Ca2HgCrS4 (P4/mmm)

This crystal was derived from Ba2HgCrS4 (P4/mmm; itself made from HgBa2CuO4 by substitution) by replacing Ba by Ca.

How was it computed?
The geometry is from PBEsol (420 eV cutoff) under symmetry constraints. Values from the machine-learned potential SevenNet-0 follow a separate relaxation.

Computing times, on virtual CPUs of a shared Intel Xeon (Granite Rapids) server
Method | k-points | One run
PBEsol | 5×5×3 | 87 s on 2 CPUs
SevenNet-0 | n/a | under 1 s on 1 CPU
One run is the wall time to compute the 16-atom cell from scratch, at fixed geometry with those k-points, plus any analysis of its bands, orbitals and charges, which differs between methods.

A machine-learned potential finds that this structure, once disturbed, distorts and gains at least 87 meV per atom. Spin-orbit coupling is left out of the properties listed below, though the crystal holds Hg. The formation energy's elemental references include the S8 molecule. Bulk Ca2HgCrS4 was computed with one antiparallel order, which can lower its symmetry. At its relaxed geometry under PBEsol, the parallel order ends about 205 meV per magnetic atom higher, and no other order was tried.

What does the calculation predict?
Band gap (eV): PBEsol gives 0.19
Formation energy (eV/atom): PBEsol gives −1.025, SevenNet-0 gives −1.054
Volume per atom (Å³): PBEsol gives 25.51, SevenNet-0 gives 26.13

What is known of its stability?
At 0 K, SevenNet-0 finds it unstable, with imaginary vibration at the zone centre (down to 86i cm⁻¹).

Where are the atoms?
The crystal is tetragonal (P4/mmm). Its 16-atom cell in extended XYZ format, in Å:
16
Lattice="0 -6.3093 0 -6.3093 0 0 0 0 -10.2542" pbc="T T T"
S 0 0 -2.355
S 0 0 -7.899
S -1.577 -4.732 -5.127
S -4.732 -4.732 -5.127
S -3.155 -3.155 -2.355
S -3.155 -3.155 -7.899
S -4.732 -1.577 -5.127
S -1.577 -1.577 -5.127
Cr 0 0 -5.127
Cr -3.155 -3.155 -5.127
Ca 0 -3.155 -3.311
Ca 0 -3.155 -6.943
Ca -3.155 0 -3.311
Ca -3.155 0 -6.943
Hg 0 0 0
Hg -3.155 -3.155 0